Crystal record: CaMgSeTe (R3m)

This crystal was modelled from BaMgSTe (R3m; itself made from CaMgS2 by substitution) by replacing S by Se, then replacing Ba by Ca.

The geometry is from PBE (VASP, 450 eV cutoff) under symmetry constraints. Single-point runs followed with the hybrid PBE0@PBE (GPAW). Values from the machine-learned potential PET-OMat-S follow a separate relaxation.

Computing times, on virtual CPUs of a shared server
Method | k-points | One run
PBE (VASP) | 8×8×8 | not given
PBE0@PBE (GPAW) | 4×4×4 | 3.5 min on 2 CPUs
PET-OMat-S | n/a | under 1 s on 1 CPU
One run is the wall time to compute the 4-atom cell from scratch, at fixed geometry with those k-points, plus any analysis of its bands, orbitals and charges, which differs between methods.

Spin-orbit coupling is left out of the properties listed below, though the crystal holds Te.

data_CaMgSeTe
_symmetry_space_group_name_H-M 'R3m'
_symmetry_Int_Tables_number 160
_cell_length_a 4.215
_cell_length_b 4.215
_cell_length_c 20.704
_cell_angle_alpha 90
_cell_angle_beta 90
_cell_angle_gamma 120
loop_
_atom_site_label
_atom_site_fract_x
_atom_site_fract_y
_atom_site_fract_z
Mg1 0 0 0.4954
Se1 0 0 0.7557
Te1 0 0 0.2425
Ca1 0 0 0.0063

Ca has 3 Se at 2.98 and 3 Te at 3.16 Å; Mg has 3 Se at 2.87 and 3 Te at 2.95 Å.

Property | Method and value
Band gap (eV) | PBE gives 1.85, PBE0@PBE gives 3.28
Formation energy (eV/atom) | PBE gives −1.393, PET-OMat-S gives −1.394
Volume per atom (Å³) | PBE gives 26.54, PET-OMat-S gives 26.55
Bulk modulus (GPa) | PBE gives 47, PET-OMat-S gives 47
Harmonic-mean electron mass (m_e) | PBE gives 0.180
Harmonic-mean hole mass (m_e) | PBE gives 0.38

In PBE the gap is direct; the valence edge is mainly Te p; the conduction edge is mainly Se s and Mg s. Local-orbital revPBE+D3(BJ) in the program SIESTA disagrees on the harmonic-mean electron mass, giving 0.409 m_e.

At 0 K, PBE finds no imaginary vibration at the zone centre.